Relaxed structures: Hf2TaWSi2

In Hf2TaWSi2, a fraction x of the Hf atoms was replaced by Zr. Every composition used one cell of 12 atoms with 4 of these sites, and the atoms and the lattice relaxed.

Hf2TaWSi2 (Pmn21), relaxed in r2SCAN (VASP):
{"group": "Pmn2_1", "cell": {"a": 3.534, "b": 6.924, "c": 8.297}, "sites": [["Hf", "2a", 0, 0.2932, 0.6649], ["Hf", "2a", 0, 0.7894, 0.8323], ["Si", "2a", 0, 0.0077, 0.1423], ["Si", "2a", 0, 0.5054, 0.3602], ["Ta", "2a", 0, 0.8795, 0.44], ["W", "2a", 0, 0.3872, 0.0603]]}

Hf2TaWSi2 (Pmn21), relaxed in PBEsol (VASP):
{"group": "Pmn2_1", "cell": {"a": 3.512, "b": 6.898, "c": 8.262}, "sites": [["Hf", "2a", 0, 0.294, 0.665], ["Hf", "2a", 0, 0.79, 0.8324], ["Si", "2a", 0, 0.0069, 0.1421], ["Si", "2a", 0, 0.5047, 0.3601], ["Ta", "2a", 0, 0.8792, 0.4395], ["W", "2a", 0, 0.3867, 0.0608]]}

Hf3ZrTa2W2Si4 (Pm), relaxed in PBEsol (VASP):
{"group": "Pm", "cell": {"a": 6.91, "b": 3.52, "c": 8.273, "beta": 90.03}, "sites": [["Hf", "1a", 0.0399, 0, 0.1675], ["Hf", "1a", 0.5443, 0, 0.3341], ["Hf", "1b", 0.9555, 0.5, 0.8354], ["Si", "1a", 0.2558, 0, 0.8586], ["Si", "1a", 0.7555, 0, 0.6398], ["Si", "1b", 0.2433, 0.5, 0.3575], ["Si", "1b", 0.7456, 0.5, 0.14], ["Ta", "1a", 0.1282, 0, 0.5598], ["Ta", "1b", 0.3711, 0.5, 0.0606], ["W", "1a", 0.637, 0, 0.9401], ["W", "1b", 0.864, 0.5, 0.4389], ["Zr", "1b", 0.46, 0.5, 0.6677]]}

HfZrTaWSi2 (Pmn21), relaxed in PBEsol (VASP):
{"group": "Pmn2_1", "cell": {"a": 3.528, "b": 6.922, "c": 8.284}, "sites": [["Hf", "2a", 0, 0.2949, 0.6655], ["Si", "2a", 0, 0.0056, 0.1418], ["Si", "2a", 0, 0.5053, 0.3601], ["Ta", "2a", 0, 0.8778, 0.44], ["W", "2a", 0, 0.3862, 0.0602], ["Zr", "2a", 0, 0.7898, 0.8324]]}

HfZr3Ta2W2Si4 (Pm), relaxed in PBEsol (VASP):
{"group": "Pm", "cell": {"a": 6.933, "b": 3.536, "c": 8.296, "beta": 90.01}, "sites": [["Hf", "1b", 0.5448, 0.5, 0.6654], ["Si", "1a", 0.2445, 0, 0.6417], ["Si", "1a", 0.7447, 0, 0.8599], ["Si", "1b", 0.2571, 0.5, 0.142], ["Si", "1b", 0.7547, 0.5, 0.3608], ["Ta", "1a", 0.3724, 0, 0.9397], ["Ta", "1b", 0.1277, 0.5, 0.4406], ["W", "1a", 0.8638, 0, 0.5607], ["W", "1b", 0.6346, 0.5, 0.0595], ["Zr", "1a", 0.4602, 0, 0.3326], ["Zr", "1a", 0.9557, 0, 0.166], ["Zr", "1b", 0.0397, 0.5, 0.8312]]}

Zr2TaWSi2 (Pmn21), relaxed in PBEsol (VASP):
{"group": "Pmn2_1", "cell": {"a": 3.544, "b": 6.945, "c": 8.309}, "sites": [["Si", "2a", 0, 0.007, 0.1419], ["Si", "2a", 0, 0.5048, 0.3606], ["Ta", "2a", 0, 0.8775, 0.4403], ["W", "2a", 0, 0.3846, 0.06], ["Zr", "2a", 0, 0.2942, 0.6658], ["Zr", "2a", 0, 0.7896, 0.8315]]}
